Relaxed structures: SnSi7

One point defect at a time was put into SnSi7: Sn vacancy; Si-on-Sn antisite. The perfect cell has 32 atoms. Its lattice was held, and the atoms relaxed.

SnSi7 (Amm2), relaxed in PBEsol (VASP):
{"group": "Amm2", "cell": {"a": 3.939, "b": 7.885, "c": 11.144}, "sites": [["Si", "2a", 0, 0, 0.7491], ["Si", "2b", 0.5, 0, 0.3887], ["Si", "2b", 0.5, 0, 0.874], ["Si", "4d", 0, 0.2378, 0.6189], ["Si", "4e", 0.5, 0.2496, 0.0002], ["Sn", "2a", 0, 0, 0.2498]]}

A neutral Sn vacancy in SnSi7 (Amm2), 32-atom cell, relaxed in PBEsol (VASP):
{"group": "Imm2", "cell": {"a": 7.885, "b": 15.756, "c": 11.144}, "sites": [["Si", "2a", 0, 0, 0.2488], ["Si", "2b", 0, 0.5, 0.2456], ["Si", "4c", 0.2388, 0, 0.379], ["Si", "4c", 0.2451, 0.5, 0.3697], ["Si", "4d", 0, 0.0843, 0.6319], ["Si", "4d", 0, 0.1252, 0.1234], ["Si", "4d", 0, 0.2501, 0.2498], ["Si", "4d", 0, 0.3693, 0.6091], ["Si", "4d", 0, 0.3755, 0.1235], ["Si", "8e", 0.2346, 0.2475, 0.3834], ["Si", "8e", 0.2423, 0.1207, 0.5061], ["Si", "8e", 0.2487, 0.124, 0.9947], ["Sn", "2b", 0, 0.5, 0.7463], ["Sn", "4d", 0, 0.2353, 0.7494]]}

A neutral Si-on-Sn antisite in SnSi7 (Amm2), 32-atom cell, relaxed in PBEsol (VASP):
{"group": "Imm2", "cell": {"a": 7.885, "b": 15.756, "c": 11.144}, "sites": [["Si", "2a", 0, 0, 0.2501], ["Si", "2b", 0, 0.5, 0.2507], ["Si", "2b", 0, 0.5, 0.7503], ["Si", "4c", 0.2375, 0.5, 0.3817], ["Si", "4c", 0.2474, 0.5, 0.8717], ["Si", "4d", 0, 0.1239, 0.6061], ["Si", "4d", 0, 0.1248, 0.126], ["Si", "4d", 0, 0.2501, 0.2511], ["Si", "4d", 0, 0.3749, 0.1255], ["Si", "4d", 0, 0.3825, 0.6235], ["Si", "8e", 0.2368, 0.2519, 0.3824], ["Si", "8e", 0.2463, 0.3758, 0.9958], ["Si", "8e", 0.2466, 0.3765, 0.504], ["Sn", "2a", 0, 0, 0.7496], ["Sn", "4d", 0, 0.2485, 0.7497]]}

A neutral Si-on-Sn antisite in SnSi7 (Amm2), 32-atom cell, relaxed in r2SCAN (VASP):
{"group": "Imm2", "cell": {"a": 7.902, "b": 15.781, "c": 11.18}, "sites": [["Si", "2a", 0, 0, 0.25], ["Si", "2b", 0, 0.5, 0.2509], ["Si", "2b", 0, 0.5, 0.7502], ["Si", "4c", 0.2371, 0.5, 0.3818], ["Si", "4c", 0.2473, 0.5, 0.8716], ["Si", "4d", 0, 0.1239, 0.606], ["Si", "4d", 0, 0.1248, 0.1261], ["Si", "4d", 0, 0.2502, 0.2512], ["Si", "4d", 0, 0.3749, 0.1253], ["Si", "4d", 0, 0.3827, 0.6234], ["Si", "8e", 0.2365, 0.2519, 0.3825], ["Si", "8e", 0.2463, 0.3765, 0.504], ["Si", "8e", 0.2469, 0.3758, 0.9958], ["Sn", "2a", 0, 0, 0.7496], ["Sn", "4d", 0, 0.2487, 0.7498]]}
